Relaxed structures: TiO2

Films of TiO2 with (110) faces were cut to different thicknesses. Each has the bulk's composition, and bare surfaces. The in-plane lattice was held at the bulk's, and all atoms relaxed.

The (110) surface of TiO2 (P42/mnm), 6.5 Å film, relaxed in r2SCAN+rVV10 (our DFT code):
12
Lattice="2.9512 0 0 0 6.483 0 0 0 18.7861" pbc="T T F"
O 0 0 6.409
Ti 1.476 0 7.458
O 1.476 2.006 7.668
O 1.476 4.477 7.668
Ti 0 3.241 8.047
O 0 0 8.974
O 0 3.241 9.812
Ti 0 0 10.739
O 1.476 1.236 11.118
O 1.476 5.247 11.118
Ti 1.476 3.241 11.328
O 0 3.241 12.377

The (110) surface of TiO2 (P42/mnm), 6.5 Å film, relaxed in LDA (CP2K):
12
Lattice="2.922 0 0 0 6.4271 0 0 0 18.7861" pbc="T T F"
O 0 0 6.435
Ti 1.461 0 7.485
O 1.461 1.987 7.686
O 1.461 4.44 7.686
Ti 0 3.214 8.057
O 0 0 8.972
O 0 3.214 9.814
Ti 0 0 10.729
O 1.461 1.226 11.1
O 1.461 5.201 11.1
Ti 1.461 3.214 11.301
O 0 3.214 12.351

The (110) surface of TiO2 (P42/mnm), 9.7 Å film, relaxed in r2SCAN (our DFT code):
18
Lattice="2.9537 0 0 0 6.5008 0 0 0 22.0327" pbc="T T F"
O 0 0 6.556
Ti 1.477 0 7.632
O 1.477 2.043 7.603
O 1.477 4.457 7.603
Ti 0 3.25 7.895
O 0 0 9.087
O 0 3.25 9.732
Ti 0 0 11.016
O 1.477 1.331 11.016
Ti 1.477 3.25 11.016
O 1.477 5.17 11.016
O 0 3.25 12.301
O 0 0 12.945
Ti 0 3.25 14.137
Ti 1.477 0 14.401
O 1.477 2.043 14.43
O 1.477 4.457 14.43
O 0 0 15.476

The (110) surface of TiO2 (P42/mnm), 9.7 Å film, relaxed in r2SCAN+rVV10 (our DFT code):
18
Lattice="2.9512 0 0 0 6.483 0 0 0 22.0327" pbc="T T F"
O 0 0 6.561
Ti 1.476 0 7.637
O 1.476 2.036 7.611
O 1.476 4.447 7.611
Ti 0 3.241 7.901
O 0 0 9.091
O 0 3.241 9.734
Ti 0 0 11.016
O 1.476 1.327 11.016
Ti 1.476 3.241 11.016
O 1.476 5.156 11.016
O 0 3.241 12.299
O 0 0 12.942
Ti 0 3.241 14.132
Ti 1.476 0 14.395
O 1.476 2.036 14.422
O 1.476 4.447 14.422
O 0 0 15.472

The (110) surface of TiO2 (P42/mnm), 13.0 Å film, relaxed in r2SCAN+rVV10 (our DFT code):
24
Lattice="2.9512 0 0 0 6.483 0 0 0 25.2792" pbc="T T F"
O 0 0 6.397
Ti 1.476 0 7.454
O 1.476 2.017 7.599
O 1.476 4.466 7.599
Ti 0 3.241 7.953
O 0 0 8.949
O 0 3.241 9.738
Ti 0 0 10.754
O 1.476 1.279 10.971
O 1.476 5.204 10.971
Ti 1.476 3.241 11.166
O 0 3.241 12.301
O 0 0 12.978
Ti 1.476 0 14.113
O 1.476 1.963 14.308
O 1.476 4.52 14.308
Ti 0 3.241 14.525
O 0 0 15.541
O 0 3.241 16.33
Ti 0 0 17.327
O 1.476 1.224 17.68
O 1.476 5.259 17.68
Ti 1.476 3.241 17.825
O 0 3.241 18.883

The (110) surface of TiO2 (P42/mnm), 13.0 Å film, relaxed in LDA (CP2K):
24
Lattice="2.922 0 0 0 6.4271 0 0 0 25.2792" pbc="T T F"
O 0 0 6.462
Ti 1.461 0 7.519
O 1.461 1.999 7.656
O 1.461 4.428 7.656
Ti 0 3.214 8.003
O 0 0 8.985
O 0 3.214 9.781
Ti 0 0 10.785
O 1.461 1.269 10.993
O 1.461 5.158 10.993
Ti 1.461 3.214 11.184
O 0 3.214 12.32
O 0 0 12.959
Ti 1.461 0 14.095
O 1.461 1.945 14.286
O 1.461 4.482 14.286
Ti 0 3.214 14.494
O 0 0 15.498
O 0 3.214 16.294
Ti 0 0 17.276
O 1.461 1.215 17.623
O 1.461 5.212 17.623
Ti 1.461 3.214 17.76
O 0 3.214 18.818

The (110) surface of TiO2 (P42/mnm), 16.2 Å film, relaxed in r2SCAN (our DFT code):
30
Lattice="2.9537 0 0 0 6.5008 0 0 0 28.5258" pbc="T T F"
O 0 0 6.487
Ti 1.477 0 7.551
O 1.477 2.033 7.594
O 1.477 4.468 7.594
Ti 0 3.25 7.915
O 0 0 9.033
O 0 3.25 9.721
Ti 0 0 10.891
O 1.477 1.302 10.995
O 1.477 5.199 10.995
Ti 1.477 3.25 11.083
O 0 3.25 12.27
O 0 0 12.988
Ti 1.477 0 14.263
O 1.477 2.004 14.263
Ti 0 3.25 14.263
O 1.477 4.497 14.263
O 0 0 15.538
O 0 3.25 16.256
Ti 1.477 3.25 17.443
O 1.477 1.302 17.53
O 1.477 5.199 17.53
Ti 0 0 17.635
O 0 3.25 18.805
O 0 0 19.493
Ti 0 3.25 20.611
O 1.477 2.033 20.932
O 1.477 4.468 20.932
Ti 1.477 0 20.975
O 0 0 22.038

The (110) surface of TiO2 (P42/mnm), 16.2 Å film, relaxed in PBEsol (VASP):
30
Lattice="2.9426 0 0 0 6.4973 0 0 0 28.5258" pbc="T T F"
O 0 0 6.485
Ti 1.471 0 7.557
O 1.471 2.031 7.588
O 1.471 4.466 7.588
Ti 0 3.249 7.913
O 0 0 9.033
O 0 3.249 9.723
Ti 0 0 10.895
O 1.471 1.301 10.998
O 1.471 5.196 10.998
Ti 1.471 3.249 11.081
O 0 3.249 12.273
O 0 0 12.986
Ti 1.471 0 14.263
O 1.471 2 14.263
Ti 0 3.249 14.263
O 1.471 4.497 14.263
O 0 0 15.54
O 0 3.249 16.253
Ti 1.471 3.249 17.445
O 1.471 1.301 17.528
O 1.471 5.196 17.528
Ti 0 0 17.631
O 0 3.249 18.803
O 0 0 19.493
Ti 0 3.249 20.613
O 1.471 2.031 20.938
O 1.471 4.466 20.938
Ti 1.471 0 20.969
O 0 0 22.041

The (110) surface of TiO2 (P42/mnm), 16.2 Å film, relaxed in r2SCAN+rVV10 (our DFT code):
30
Lattice="2.9512 0 0 0 6.483 0 0 0 28.5258" pbc="T T F"
O 0 0 6.502
Ti 1.476 0 7.566
O 1.476 2.026 7.613
O 1.476 4.457 7.613
Ti 0 3.241 7.931
O 0 0 9.046
O 0 3.241 9.735
Ti 0 0 10.902
O 1.476 1.299 11.006
O 1.476 5.184 11.006
Ti 1.476 3.241 11.093
O 0 3.241 12.279
O 0 0 12.989
Ti 1.476 0 14.263
O 1.476 1.996 14.263
Ti 0 3.241 14.263
O 1.476 4.487 14.263
O 0 0 15.537
O 0 3.241 16.247
Ti 1.476 3.241 17.433
O 1.476 1.299 17.52
O 1.476 5.184 17.52
Ti 0 0 17.624
O 0 3.241 18.791
O 0 0 19.48
Ti 0 3.241 20.595
O 1.476 2.026 20.913
O 1.476 4.457 20.913
Ti 1.476 0 20.96
O 0 0 22.024

The (110) surface of TiO2 (P42/mnm), 16.2 Å film, relaxed in LDA (CP2K):
30
Lattice="2.922 0 0 0 6.4271 0 0 0 28.5258" pbc="T T F"
O 0 0 6.575
Ti 1.461 0 7.639
O 1.461 2.007 7.669
O 1.461 4.42 7.669
Ti 0 3.214 7.983
O 0 0 9.094
O 0 3.214 9.777
Ti 0 0 10.941
O 1.461 1.287 11.04
O 1.461 5.14 11.04
Ti 1.461 3.214 11.117
O 0 3.214 12.299
O 0 0 12.998
Ti 1.461 0 14.263
O 1.461 1.976 14.263
Ti 0 3.214 14.263
O 1.461 4.451 14.263
O 0 0 15.528
O 0 3.214 16.227
Ti 1.461 3.214 17.409
O 1.461 1.287 17.486
O 1.461 5.14 17.486
Ti 0 0 17.585
O 0 3.214 18.749
O 0 0 19.432
Ti 0 3.214 20.543
Ti 1.461 0 20.887
O 1.461 2.007 20.857
O 1.461 4.42 20.857
O 0 0 21.951
